Relaxed structures: CaF2

In CaF2, every Ca atom was replaced by Mg, Sr or Ba. Each began in the structure of CaF2, and the atoms and the lattice relaxed within its symmetry.

CaF2 (Fm-3m), relaxed in PBEsol+D3(BJ) (SIESTA):
{"group": "Fm-3m", "cell": {"a": 5.394}, "sites": [["Ca", "4a", 0, 0, 0], ["F", "8c", 0.25, 0.25, 0.25]]}

MgF2 (Fm-3m), unstable to distortion according to a learned potential, relaxed in PBEsol+D3(BJ) (SIESTA):
{"group": "Fm-3m", "cell": {"a": 4.931}, "sites": [["F", "8c", 0.25, 0.25, 0.25], ["Mg", "4a", 0, 0, 0]]}
